Crystal record: TaNbV2N4 (Pmm2)

The starting structure is that of TaN (P-6m2), with 1/2 of the Ta replaced by V and 1/4 of the Ta replaced by Nb in one ordered arrangement.

VASP relaxed the cell in PBEsol, with PBE PAW potentials (N, V_sv, Nb_sv, Ta_pv), a 520 eV cutoff, Gaussian smearing of 0.1 eV. A copy was also relaxed with the machine-learned potential PET-OMat-S.

Computing times, on virtual CPUs of a shared server
Method | k-points | One run
PBEsol (VASP) | 14×7×8 | 3 min on 4 CPUs
r2SCAN (VASP) | 14×7×8 | 10 min on 4 CPUs
PET-OMat-S | n/a | under 1 s on 1 CPU
One run is the wall time to compute the 8-atom cell from scratch, at fixed geometry with those k-points, plus any analysis of its bands, orbitals and charges, which differs between methods.

The density of states is a broadened average over interpolated bands, and can be 20% or more from the value at the Fermi level itself. The orbitals' densities at the program's own Fermi level add up to more than the PBEsol density of states. Two such values in three are over 10% too low, and some by half.

The crystal is orthorhombic (Pmm2). Its primitive cell in JSON:
{"lattice_angstrom": [[2.8479, 0.0, 0.0], [0.0, 5.4984, 0.0], [0.0, 0.0, 4.9003]], "species": ["N", "N", "N", "N", "V", "V", "Nb", "Ta"], "fractional": [[0.5, 0.7542, 0.8334], [0.5, 0.2458, 0.8334], [0.0, 0.7462, 0.3355], [0.0, 0.2538, 0.3355], [0.0, 0.0, 0.9962], [0.5, 0.5, 0.4974], [0.0, 0.5, 0.0008], [0.5, 0.0, 0.5011]]}

Method | Formation energy (eV/atom) | Volume per atom (Å³) | Bulk modulus (GPa) | Density of states at E_F (states/eV per atom)
PBEsol | −1.349 | 9.59 | n/a | 0.12
PET-OMat-S | −1.173 | 9.89 | 330 | n/a

It has no band gap in PBEsol, and the states at the Fermi level are mainly V d.

At 0 K, PET-OMat-S finds no imaginary vibration in a supercell of 32 atoms.